Ti4ZrV3Ge4 (I-42m)

Ti4ZrV3Ge4 was built from TiVGe (P4/nmm) by replacing 25% of the V by Zr in an ordered pattern.

The geometry is from PBEsol (420 eV cutoff) under symmetry constraints. Values from the hybrid HSE12s+SOC, the machine-learned potential PET-MAD-S 1.6 and r2SCAN follow a separate relaxation.

Computing times, on virtual CPUs of a shared Intel Xeon server
Method | k-points | One run
PBEsol | 6×6×6 | 71 s on 1 CPU
r2SCAN | 6×6×6 | 88 s on 1 CPU
HSE12s+SOC | 6×6×6 | 14 min on 16 CPUs
PET-MAD-S 1.6 | n/a | under 1 s on 1 CPU
One run is the wall time to compute the 12-atom cell from scratch, at fixed geometry with those k-points, plus any analysis of its bands, orbitals and charges, which differs between methods.

HSE12s+SOC tends to make a metal's bands too wide and its moments too large, so a GGA is often nearer to measurement. HSE12s is a refit of the screened hybrid HSE06, with more exact exchange of half the range. The density of states is a broadened average over interpolated bands, and can be 20% or more from the value at the Fermi level itself.

The crystal is tetragonal (I-42m). Its primitive cell in extended XYZ format, in Å:
12
Lattice="-3.6123 3.6123 0 -3.6123 -3.6123 0 3.6123 0 7.11" pbc="T T T"
Ti -5.452 0 2.578
Ti -1.772 0 2.578
Ti 0 1.84 4.532
Ti 0 -1.84 4.532
Zr 0 0 0
V -3.612 0 0
V -1.806 -1.806 0
V -1.806 1.806 0
Ge 1.724 0 5.182
Ge -1.724 0 5.182
Ge -3.612 -1.724 1.928
Ge -3.612 1.724 1.928

Property | PBEsol | HSE12s+SOC | PET-MAD-S 1.6 | r2SCAN
Formation energy (eV/atom) | −0.570 | n/a | −0.575 | −0.564
Volume per atom (Å³) | 15.46 | 15.69 | 15.91 | 15.84
Bulk modulus (GPa) | 150 | n/a | n/a | 146
Density of states within 0.4 eV of E_F (states/eV per atom) | 0.72 | 0.55 | n/a | 0.68
Shear modulus (GPa) | 47 | n/a | n/a | 52
Debye temperature from elasticity (K) | 361 | n/a | n/a | 381

It has no band gap in PBEsol, and the states at the Fermi level are mainly V d and Ti d. It has none in HSE12s+SOC either.

At 0 K, PBEsol finds no imaginary vibration at the zone centre, though PET-MAD-S 1.6 finds almost no stiffness against one strain.